Relaxed structures: C12H4I4O2S4

Hydrostatic pressure was applied to C12H4I4O2S4. The atoms and the lattice relaxed at each pressure.

C12H4I4O2S4 (P-1), relaxed in rVV10 (VASP):
{"group": "P-1", "cell": {"a": 6.872, "b": 7.473, "c": 9.746, "alpha": 111.04, "beta": 107.67, "gamma": 95.5}, "sites": [["C", "2i", 0.0634, 0.1986, 0.2408], ["C", "2i", 0.1713, 0.2164, 0.1497], ["C", "2i", 0.3069, 0.8686, 0.3878], ["C", "2i", 0.3379, 0.9453, 0.5565], ["C", "2i", 0.4162, 0.4344, 0.4332], ["C", "2i", 0.4622, 0.9137, 0.3361], ["H", "2i", 0.0959, 0.8858, 0.7991], ["H", "2i", 0.1108, 0.1507, 0.0215], ["I", "2i", 0.0054, 0.6909, 0.2349], ["I", "2i", 0.431, 0.798, 0.0944], ["O", "2i", 0.2051, 0.8894, 0.6064], ["S", "2i", 0.1864, 0.3293, 0.4436], ["S", "2i", 0.4215, 0.368, 0.2437]]}

C12H4I4O2S4 (P-1), relaxed in LDA (our DFT code):
{"group": "P-1", "cell": {"a": 6.675, "b": 7.194, "c": 9.497, "alpha": 110.66, "beta": 107.82, "gamma": 95.29}, "sites": [["C", "2i", 0.0602, 0.19, 0.2382], ["C", "2i", 0.1703, 0.2109, 0.1459], ["C", "2i", 0.3053, 0.8655, 0.3873], ["C", "2i", 0.3341, 0.9428, 0.5568], ["C", "2i", 0.4149, 0.4319, 0.4318], ["C", "2i", 0.4644, 0.9132, 0.3352], ["H", "2i", 0.1044, 0.8978, 0.8012], ["H", "2i", 0.1076, 0.1453, 0.0137], ["I", "2i", 0.0039, 0.6851, 0.2328], ["I", "2i", 0.4331, 0.7977, 0.0935], ["O", "2i", 0.1985, 0.8855, 0.6071], ["S", "2i", 0.1833, 0.3226, 0.4427], ["S", "2i", 0.4218, 0.3677, 0.2417]]}

C12H4I4O2S4 (P-1), relaxed in optPBE-vdW (VASP):
{"group": "P-1", "cell": {"a": 7.012, "b": 7.675, "c": 9.91, "alpha": 110.76, "beta": 107.84, "gamma": 95.82}, "sites": [["C", "2i", 0.069, 0.2039, 0.247], ["C", "2i", 0.1729, 0.2211, 0.1564], ["C", "2i", 0.3099, 0.8714, 0.3883], ["C", "2i", 0.3399, 0.9455, 0.5546], ["C", "2i", 0.4173, 0.4356, 0.4348], ["C", "2i", 0.4627, 0.9166, 0.3384], ["H", "2i", 0.087, 0.88, 0.7918], ["H", "2i", 0.1123, 0.1553, 0.0303], ["I", "2i", 0.015, 0.6957, 0.2376], ["I", "2i", 0.4331, 0.8061, 0.1019], ["O", "2i", 0.2088, 0.8905, 0.6021], ["S", "2i", 0.1926, 0.3323, 0.4462], ["S", "2i", 0.4189, 0.3698, 0.2475]]}

C12H4I4O2S4 (P-1), relaxed in r2SCAN+D4 (our DFT code):
{"group": "P-1", "cell": {"a": 6.919, "b": 7.549, "c": 9.787, "alpha": 110.73, "beta": 107.8, "gamma": 95.9}, "sites": [["C", "2i", 0.0671, 0.1996, 0.2465], ["C", "2i", 0.1713, 0.2175, 0.1552], ["C", "2i", 0.3093, 0.8701, 0.3872], ["C", "2i", 0.3378, 0.9443, 0.554], ["C", "2i", 0.4167, 0.4347, 0.4344], ["C", "2i", 0.4638, 0.9166, 0.3378], ["H", "2i", 0.0896, 0.8857, 0.792], ["H", "2i", 0.1099, 0.1509, 0.0283], ["I", "2i", 0.0149, 0.693, 0.2358], ["I", "2i", 0.4356, 0.8075, 0.1017], ["O", "2i", 0.2057, 0.889, 0.6006], ["S", "2i", 0.1915, 0.3298, 0.4464], ["S", "2i", 0.418, 0.3687, 0.2464]]}

C12H4I4O2S4 (P-1), at 1.5 GPa, relaxed in rVV10 (VASP):
{"group": "P-1", "cell": {"a": 6.708, "b": 7.226, "c": 9.575, "alpha": 110.82, "beta": 107.97, "gamma": 94.4}, "sites": [["C", "2i", 0.0611, 0.1956, 0.2347], ["C", "2i", 0.1748, 0.213, 0.1442], ["C", "2i", 0.3046, 0.8657, 0.3881], ["C", "2i", 0.3372, 0.9443, 0.559], ["C", "2i", 0.416, 0.4333, 0.4317], ["C", "2i", 0.4617, 0.9111, 0.3342], ["H", "2i", 0.1019, 0.8882, 0.8075], ["H", "2i", 0.1159, 0.1476, 0.0142], ["I", "2i", 0.0025, 0.3109, 0.7657], ["I", "2i", 0.4279, 0.7901, 0.0888], ["O", "2i", 0.2043, 0.8863, 0.6115], ["S", "2i", 0.1808, 0.3278, 0.4403], ["S", "2i", 0.4285, 0.3661, 0.2418]]}

C12H4I4O2S4 (P-1), at 1.5 GPa, relaxed in LDA (our DFT code):
{"group": "P-1", "cell": {"a": 6.528, "b": 6.965, "c": 9.344, "alpha": 110.48, "beta": 108.24, "gamma": 93.93}, "sites": [["C", "2i", 0.058, 0.1887, 0.2333], ["C", "2i", 0.1734, 0.2073, 0.1412], ["C", "2i", 0.3038, 0.8627, 0.3875], ["C", "2i", 0.3343, 0.9416, 0.5591], ["C", "2i", 0.4147, 0.4309, 0.4306], ["C", "2i", 0.4638, 0.9108, 0.3334], ["H", "2i", 0.1103, 0.8973, 0.808], ["H", "2i", 0.1119, 0.1414, 0.0073], ["I", "2i", 0.0028, 0.3159, 0.7677], ["I", "2i", 0.4301, 0.7893, 0.088], ["O", "2i", 0.1994, 0.8818, 0.612], ["S", "2i", 0.1782, 0.3234, 0.4403], ["S", "2i", 0.4283, 0.3642, 0.2398]]}

C12H4I4O2S4 (P-1), at 1.5 GPa, relaxed in optPBE-vdW (VASP):
{"group": "P-1", "cell": {"a": 6.792, "b": 7.336, "c": 9.681, "alpha": 110.8, "beta": 108.13, "gamma": 94.5}, "sites": [["C", "2i", 0.0637, 0.1992, 0.2382], ["C", "2i", 0.1748, 0.2159, 0.148], ["C", "2i", 0.3063, 0.8673, 0.3881], ["C", "2i", 0.3384, 0.9448, 0.5577], ["C", "2i", 0.4165, 0.434, 0.4326], ["C", "2i", 0.4618, 0.9123, 0.3355], ["H", "2i", 0.0973, 0.8842, 0.8034], ["H", "2i", 0.1156, 0.1503, 0.0193], ["I", "2i", 0.0037, 0.6913, 0.2356], ["I", "2i", 0.4287, 0.794, 0.0932], ["O", "2i", 0.2065, 0.8878, 0.6086], ["S", "2i", 0.1845, 0.3301, 0.4417], ["S", "2i", 0.4263, 0.3667, 0.2439]]}

C12H4I4O2S4 (P-1), at 1.5 GPa, relaxed in r2SCAN+D4 (our DFT code):
{"group": "P-1", "cell": {"a": 6.714, "b": 7.242, "c": 9.573, "alpha": 110.77, "beta": 108.19, "gamma": 94.44}, "sites": [["C", "2i", 0.0622, 0.1956, 0.2387], ["C", "2i", 0.173, 0.212, 0.1475], ["C", "2i", 0.3062, 0.8662, 0.387], ["C", "2i", 0.3366, 0.9439, 0.557], ["C", "2i", 0.416, 0.4331, 0.4324], ["C", "2i", 0.463, 0.9123, 0.335], ["H", "2i", 0.0992, 0.8888, 0.8022], ["H", "2i", 0.113, 0.1448, 0.0182], ["I", "2i", 0.0048, 0.6891, 0.2339], ["I", "2i", 0.4317, 0.795, 0.0934], ["O", "2i", 0.204, 0.8868, 0.6068], ["S", "2i", 0.1843, 0.3288, 0.4426], ["S", "2i", 0.4247, 0.3646, 0.2429]]}

C12H4I4O2S4 (P-1), at 3 GPa, relaxed in LDA (our DFT code):
{"group": "P-1", "cell": {"a": 6.431, "b": 6.815, "c": 9.25, "alpha": 110.36, "beta": 108.49, "gamma": 93.13}, "sites": [["C", "2i", 0.056, 0.1878, 0.2304], ["C", "2i", 0.1746, 0.2054, 0.1384], ["C", "2i", 0.3025, 0.861, 0.3874], ["C", "2i", 0.3338, 0.9409, 0.5601], ["C", "2i", 0.4144, 0.4304, 0.4298], ["C", "2i", 0.4637, 0.9095, 0.3323], ["H", "2i", 0.1132, 0.1398, 0.0036], ["H", "2i", 0.1148, 0.8972, 0.812], ["I", "2i", 0.0076, 0.3165, 0.7686], ["I", "2i", 0.4283, 0.7852, 0.0849], ["O", "2i", 0.1988, 0.8796, 0.6144], ["S", "2i", 0.1748, 0.3238, 0.4391], ["S", "2i", 0.4317, 0.363, 0.2387]]}

C12H4I4O2S4 (P-1), at 3 GPa, relaxed in optPBE-vdW (VASP):
{"group": "P-1", "cell": {"a": 6.661, "b": 7.134, "c": 9.544, "alpha": 110.64, "beta": 108.36, "gamma": 93.72}, "sites": [["C", "2i", 0.0608, 0.1962, 0.2341], ["C", "2i", 0.1758, 0.2129, 0.1439], ["C", "2i", 0.3044, 0.8648, 0.3879], ["C", "2i", 0.3371, 0.944, 0.5591], ["C", "2i", 0.416, 0.433, 0.4314], ["C", "2i", 0.4618, 0.9105, 0.334], ["H", "2i", 0.1033, 0.8867, 0.809], ["H", "2i", 0.1169, 0.1476, 0.0138], ["I", "2i", 0.0026, 0.3111, 0.766], ["I", "2i", 0.4269, 0.7888, 0.0889], ["O", "2i", 0.2045, 0.8853, 0.6117], ["S", "2i", 0.1804, 0.3285, 0.4399], ["S", "2i", 0.4303, 0.3652, 0.2422]]}

C12H4I4O2S4 (P-1), at 3 GPa, relaxed in r2SCAN+D4 (our DFT code):
{"group": "P-1", "cell": {"a": 6.594, "b": 7.056, "c": 9.448, "alpha": 110.66, "beta": 108.42, "gamma": 93.65}, "sites": [["C", "2i", 0.0594, 0.1935, 0.2349], ["C", "2i", 0.1737, 0.2095, 0.1436], ["C", "2i", 0.3045, 0.864, 0.3869], ["C", "2i", 0.3357, 0.9431, 0.5584], ["C", "2i", 0.4155, 0.4323, 0.4313], ["C", "2i", 0.4628, 0.9105, 0.3335], ["H", "2i", 0.1049, 0.8903, 0.8074], ["H", "2i", 0.114, 0.1426, 0.013], ["I", "2i", 0.0011, 0.3127, 0.7674], ["I", "2i", 0.4295, 0.7899, 0.0892], ["O", "2i", 0.2027, 0.8844, 0.6098], ["S", "2i", 0.1803, 0.328, 0.4409], ["S", "2i", 0.4283, 0.3633, 0.2412]]}

C12H4I4O2S4 (P-1), at 4.5 GPa, relaxed in LDA (our DFT code):
{"group": "P-1", "cell": {"a": 6.36, "b": 6.699, "c": 9.177, "alpha": 110.25, "beta": 108.65, "gamma": 92.59}, "sites": [["C", "2i", 0.0546, 0.1869, 0.2285], ["C", "2i", 0.1754, 0.2043, 0.1365], ["C", "2i", 0.3015, 0.8596, 0.3873], ["C", "2i", 0.3333, 0.9402, 0.5608], ["C", "2i", 0.4142, 0.4299, 0.4292], ["C", "2i", 0.4637, 0.9086, 0.3315], ["H", "2i", 0.114, 0.1389, 0.0009], ["H", "2i", 0.1182, 0.8971, 0.8149], ["I", "2i", 0.0112, 0.317, 0.7693], ["I", "2i", 0.4266, 0.7825, 0.0826], ["O", "2i", 0.1982, 0.8775, 0.616], ["S", "2i", 0.1725, 0.3236, 0.4384], ["S", "2i", 0.4343, 0.3624, 0.238]]}

C12H4I4O2S4 (P-1), at 4.5 GPa, relaxed in optPBE-vdW (VASP):
{"group": "P-1", "cell": {"a": 6.569, "b": 6.981, "c": 9.443, "alpha": 110.57, "beta": 108.48, "gamma": 93.09}, "sites": [["C", "2i", 0.059, 0.1944, 0.2316], ["C", "2i", 0.1766, 0.2106, 0.1412], ["C", "2i", 0.3033, 0.863, 0.3878], ["C", "2i", 0.3363, 0.9434, 0.56], ["C", "2i", 0.4157, 0.4322, 0.4307], ["C", "2i", 0.4621, 0.9089, 0.333], ["H", "2i", 0.1074, 0.8878, 0.8124], ["H", "2i", 0.1178, 0.1456, 0.0101], ["I", "2i", 0.0066, 0.3125, 0.767], ["I", "2i", 0.4262, 0.7842, 0.0858], ["O", "2i", 0.2031, 0.8835, 0.6139], ["S", "2i", 0.1775, 0.3278, 0.439], ["S", "2i", 0.4331, 0.3639, 0.2409]]}

C12H4I4O2S4 (P-1), at 4.5 GPa, relaxed in r2SCAN+D4 (our DFT code):
{"group": "P-1", "cell": {"a": 6.511, "b": 6.913, "c": 9.358, "alpha": 110.66, "beta": 108.5, "gamma": 93.02}, "sites": [["C", "2i", 0.0578, 0.1922, 0.2325], ["C", "2i", 0.1748, 0.2076, 0.1411], ["C", "2i", 0.3036, 0.8624, 0.3869], ["C", "2i", 0.3351, 0.9428, 0.5594], ["C", "2i", 0.4152, 0.4317, 0.4307], ["C", "2i", 0.4631, 0.9089, 0.3325], ["H", "2i", 0.1087, 0.8905, 0.8107], ["H", "2i", 0.1152, 0.1409, 0.0095], ["I", "2i", 0.0047, 0.3134, 0.768], ["I", "2i", 0.4289, 0.7847, 0.0863], ["O", "2i", 0.2017, 0.8827, 0.612], ["S", "2i", 0.1777, 0.3277, 0.44], ["S", "2i", 0.4313, 0.3617, 0.2401]]}
